Relaxed structures: HfSSe

The amount of P in HfSSe was varied, by putting it in place of one S atom in cells of 24 and 12 atoms. In each cell the atoms and the lattice relaxed.

HfSSe (P-3m1), relaxed in r2SCAN+D3(BJ) (VASP):
{"group": "P-3m1", "cell": {"a": 3.682, "c": 12.069}, "sites": [["Hf", "1a", 0, 0, 0], ["Hf", "1b", 0, 0, 0.5], ["S", "2d", "1/3", "2/3", 0.1164], ["Se", "2d", "1/3", "2/3", 0.6309]]}

HfSSe (P-3m1), relaxed in rev-vdW-DF2 (VASP):
{"group": "P-3m1", "cell": {"a": 3.674, "c": 11.998}, "sites": [["Hf", "1a", 0, 0, 0], ["Hf", "1b", 0, 0, 0.5], ["S", "2d", "1/3", "2/3", 0.1189], ["Se", "2d", "1/3", "2/3", 0.6339]]}

P substituting for S in HfSSe (P-3m1), 12.5% P, spin-polarized, relaxed in r2SCAN+D3(BJ) (VASP):
{"group": "P3m1", "cell": {"a": 7.37, "c": 11.863}, "sites": [["Hf", "1b", "1/3", "2/3", 0.001], ["Hf", "1b", "1/3", "2/3", 0.4979], ["Hf", "3d", 0.3297, 0.1648, 0.0014], ["Hf", "3d", 0.3333, 0.1666, 0.4995], ["P", "1a", 0, 0, 0.1236], ["S", "1c", "2/3", "1/3", 0.8827], ["S", "3d", 0.0016, 0.5008, 0.1187], ["S", "3d", 0.1672, 0.3345, 0.8813], ["Se", "1a", 0, 0, 0.6324], ["Se", "1c", "2/3", "1/3", 0.3669], ["Se", "3d", 0.0013, 0.5006, 0.6319], ["Se", "3d", 0.1658, 0.3316, 0.3658]]}

P substituting for S in HfSSe (P-3m1), 12.5% P, spin-polarized, relaxed in rev-vdW-DF2 (VASP):
{"group": "P3m1", "cell": {"a": 7.333, "c": 11.868}, "sites": [["Hf", "1b", "1/3", "2/3", 0.0008], ["Hf", "1b", "1/3", "2/3", 0.4979], ["Hf", "3d", 0.3291, 0.1645, 0.0013], ["Hf", "3d", 0.3333, 0.1666, 0.4995], ["P", "1a", 0, 0, 0.1268], ["S", "1c", "2/3", "1/3", 0.8805], ["S", "3d", 0.0015, 0.5008, 0.121], ["S", "3d", 0.1676, 0.3351, 0.8789], ["Se", "1a", 0, 0, 0.6353], ["Se", "1c", "2/3", "1/3", 0.3637], ["Se", "3d", 0.0011, 0.5005, 0.6349], ["Se", "3d", 0.1658, 0.3316, 0.3627]]}
